Relaxed structures: SnHgS2

In SnHgS2, a fraction x of the Hg atoms was replaced by Pb. Every composition used one cell of 12 atoms with 3 of these sites, and the atoms and the lattice relaxed.

SnHgS2 (P-3m1), relaxed in vdW-DF3-opt2 (Quantum ESPRESSO):
{"group": "P-3m1", "cell": {"a": 3.657, "c": 8.891}, "sites": [["Hg", "1a", 0, 0, 0], ["S", "2d", "1/3", "2/3", 0.3317], ["Sn", "1b", 0, 0, 0.5]]}

SnHgS2 (P-3m1), relaxed in LDA (VASP):
{"group": "P-3m1", "cell": {"a": 3.595, "c": 8.448}, "sites": [["Hg", "1a", 0, 0, 0], ["S", "2d", "1/3", "2/3", 0.6768], ["Sn", "1b", 0, 0, 0.5]]}

SnHgS2 (P-3m1), relaxed in HISS+SOC (our DFT code):
{"group": "P-3m1", "cell": {"a": 3.627, "c": 9.539}, "sites": [["Hg", "1a", 0, 0, 0], ["S", "2d", "1/3", "2/3", 0.3492], ["Sn", "1b", 0, 0, 0.5]]}

Sn3Hg2PbS6 (P-31m), unstable to distortion according to a learned potential, relaxed in PBEsol (our DFT code):
{"group": "P-31m", "cell": {"a": 6.37, "c": 7.931}, "sites": [["Hg", "2c", "1/3", "2/3", 0], ["Pb", "1a", 0, 0, 0], ["S", "6k", 0, 0.3234, 0.6964], ["Sn", "1b", 0, 0, 0.5], ["Sn", "2d", "1/3", "2/3", 0.5]]}

Sn3Hg2PbS6 (P-31m), unstable to distortion according to a learned potential, relaxed in vdW-DF3-opt2 (Quantum ESPRESSO):
{"group": "P-31m", "cell": {"a": 6.439, "c": 8.007}, "sites": [["Hg", "2c", "1/3", "2/3", 0], ["Pb", "1a", 0, 0, 0], ["S", "6k", 0, 0.3213, 0.3049], ["Sn", "1b", 0, 0, 0.5], ["Sn", "2d", "1/3", "2/3", 0.5]]}

Sn3Hg2PbS6 (P-31m), unstable to distortion according to a learned potential, relaxed in LDA (VASP):
{"group": "P-31m", "cell": {"a": 6.314, "c": 7.825}, "sites": [["Hg", "2c", "1/3", "2/3", 0], ["Pb", "1a", 0, 0, 0], ["S", "6k", 0, 0.3246, 0.6993], ["Sn", "1b", 0, 0, 0.5], ["Sn", "2d", "1/3", "2/3", 0.5]]}

Sn3Hg2PbS6 (P-31m), unstable to distortion according to a learned potential, relaxed in r2SCAN+rVV10 (our DFT code):
{"group": "P-31m", "cell": {"a": 6.386, "c": 8.081}, "sites": [["Hg", "2c", "1/3", "2/3", 0], ["Pb", "1a", 0, 0, 0], ["S", "6k", 0, 0.3225, 0.6907], ["Sn", "1b", 0, 0, 0.5], ["Sn", "2d", "1/3", "2/3", 0.5]]}

Sn3Hg2PbS6 (P-31m), unstable to distortion according to a learned potential, relaxed in HSE06 (our DFT code):
{"group": "P-31m", "cell": {"a": 6.395, "c": 8.266}, "sites": [["Hg", "2c", "1/3", "2/3", 0], ["Pb", "1a", 0, 0, 0], ["S", "6k", 0, 0.3218, 0.3161], ["Sn", "1b", 0, 0, 0.5], ["Sn", "2d", "1/3", "2/3", 0.5]]}

Sn3Hg2PbS6 (P-31m), unstable to distortion according to a learned potential, relaxed in HISS+SOC (our DFT code) (doubtful: it relaxed to a cell whose proportions differ from the given one's by over 8%):
{"group": "P-31m", "cell": {"a": 6.274, "c": 8.882}, "sites": [["Hg", "2c", "1/3", "2/3", 0], ["Pb", "1a", 0, 0, 0], ["S", "6k", 0, 0.3318, 0.335], ["Sn", "1b", 0, 0, 0.5], ["Sn", "2d", "1/3", "2/3", 0.5]]}

Sn3HgPb2S6 (P-31m), unstable to distortion according to a learned potential, relaxed in PBEsol (our DFT code):
{"group": "P-31m", "cell": {"a": 6.813, "c": 7.163}, "sites": [["Hg", "1a", 0, 0, 0], ["Pb", "2c", "1/3", "2/3", 0], ["S", "6k", 0, 0.3281, 0.7432], ["Sn", "1b", 0, 0, 0.5], ["Sn", "2d", "1/3", "2/3", 0.5]]}

Sn3HgPb2S6 (P-31m), unstable to distortion according to a learned potential, relaxed in r2SCAN+rVV10 (our DFT code):
{"group": "P-31m", "cell": {"a": 6.863, "c": 7.198}, "sites": [["Hg", "1a", 0, 0, 0], ["Pb", "2c", "1/3", "2/3", 0], ["S", "6k", 0, 0.3277, 0.7433], ["Sn", "1b", 0, 0, 0.5], ["Sn", "2d", "1/3", "2/3", 0.5]]}

Sn3HgPb2S6 (P-31m), unstable to distortion according to a learned potential, relaxed in HSE06 (our DFT code):
{"group": "P-31m", "cell": {"a": 6.942, "c": 7.158}, "sites": [["Hg", "1a", 0, 0, 0], ["Pb", "2c", "1/3", "2/3", 0], ["S", "6k", 0, 0.3249, 0.7463], ["Sn", "1b", 0, 0, 0.5], ["Sn", "2d", "1/3", "2/3", 0.5]]}

Sn3HgPb2S6 (P-31m), unstable to distortion according to a learned potential, relaxed in HISS+SOC (our DFT code):
{"group": "P-31m", "cell": {"a": 6.914, "c": 7.123}, "sites": [["Hg", "1a", 0, 0, 0], ["Pb", "2c", "1/3", "2/3", 0], ["S", "6k", 0, 0.3222, 0.2527], ["Sn", "1b", 0, 0, 0.5], ["Sn", "2d", "1/3", "2/3", 0.5]]}

Sn3HgPb2S6 (P-31m), unstable to distortion according to a learned potential, relaxed in LDA (SIESTA):
{"group": "P-31m", "cell": {"a": 6.798, "c": 7.125}, "sites": [["Hg", "1a", 0, 0, 0], ["Pb", "2c", "1/3", "2/3", 0], ["S", "6k", 0, 0.3232, 0.2529], ["Sn", "1b", 0, 0, 0.5], ["Sn", "2d", "1/3", "2/3", 0.5]]}

SnPbS2 (P-3m1), relaxed in r2SCAN (our DFT code):
{"group": "P-3m1", "cell": {"a": 4.06, "c": 7.289}, "sites": [["Pb", "1a", 0, 0, 0], ["S", "2d", "1/3", "2/3", 0.7425], ["Sn", "1b", 0, 0, 0.5]]}

SnPbS2 (P-3m1), relaxed in PBEsol (our DFT code):
{"group": "P-3m1", "cell": {"a": 3.989, "c": 7.25}, "sites": [["Pb", "1a", 0, 0, 0], ["S", "2d", "1/3", "2/3", 0.2583], ["Sn", "1b", 0, 0, 0.5]]}

SnPbS2 (P-3m1), relaxed in LDA (VASP):
{"group": "P-3m1", "cell": {"a": 3.945, "c": 7.219}, "sites": [["Pb", "1a", 0, 0, 0], ["S", "2d", "1/3", "2/3", 0.2586], ["Sn", "1b", 0, 0, 0.5]]}

SnPbS2 (P-3m1), relaxed in r2SCAN+rVV10 (our DFT code):
{"group": "P-3m1", "cell": {"a": 4.025, "c": 7.287}, "sites": [["Pb", "1a", 0, 0, 0], ["S", "2d", "1/3", "2/3", 0.7423], ["Sn", "1b", 0, 0, 0.5]]}

SnPbS2 (P-3m1), relaxed in HSE06 (our DFT code):
{"group": "P-3m1", "cell": {"a": 4.065, "c": 7.265}, "sites": [["Pb", "1a", 0, 0, 0], ["S", "2d", "1/3", "2/3", 0.2569], ["Sn", "1b", 0, 0, 0.5]]}

SnPbS2 (P-3m1), relaxed in HISS+SOC (our DFT code):
{"group": "P-3m1", "cell": {"a": 4.039, "c": 7.256}, "sites": [["Pb", "1a", 0, 0, 0], ["S", "2d", "1/3", "2/3", 0.2576], ["Sn", "1b", 0, 0, 0.5]]}
